Relaxed structures: CoAuSi4

Biaxial strain was applied to CoAuSi4 in the (10-10) plane. Positive strain is tensile. Indices refer to the conventional cell of the ordered crystal (R-3m). The atoms and the rest of the lattice relaxed, so that the only stress is the imposed one.

CoAuSi4 (R-3m), -0.8% biaxial strain in the (10-10) plane, relaxed in PBE (VASP):
{"group": "C2/m", "cell": {"a": 6.826, "b": 3.88, "c": 7.281, "beta": 108.7}, "sites": [["Au", "2d", 0, 0.5, 0.5], ["Co", "2a", 0, 0, 0], ["Si", "4i", 0.111, 0, 0.3296], ["Si", "4i", 0.1322, 0.5, 0.8964]]}

CoAuSi4 (R-3m), +0.8% biaxial strain in the (10-10) plane, relaxed in PBE (VASP):
{"group": "C2/m", "cell": {"a": 6.722, "b": 3.942, "c": 7.331, "beta": 107.08}, "sites": [["Au", "2d", 0, 0.5, 0.5], ["Co", "2a", 0, 0, 0], ["Si", "4i", 0.1079, 0, 0.3268], ["Si", "4i", 0.1322, 0.5, 0.8958]]}

CoAuSi4 (R-3m), +1.6% biaxial strain in the (10-10) plane, relaxed in PBE (VASP):
{"group": "C2/m", "cell": {"a": 6.674, "b": 3.974, "c": 7.361, "beta": 106.36}, "sites": [["Au", "2d", 0, 0.5, 0.5], ["Co", "2a", 0, 0, 0], ["Si", "4i", 0.1063, 0, 0.3254], ["Si", "4i", 0.132, 0.5, 0.8955]]}

CoAuSi4 (R-3m), +1.6% biaxial strain in the (10-10) plane, other dimensions held, relaxed in PBE (VASP):
{"group": "C2/m", "cell": {"a": 6.774, "b": 3.974, "c": 7.416, "beta": 107.73}, "sites": [["Au", "2d", 0, 0.5, 0.5], ["Co", "2a", 0, 0, 0], ["Si", "4i", 0.1072, 0, 0.3262], ["Si", "4i", 0.1314, 0.5, 0.8964]]}
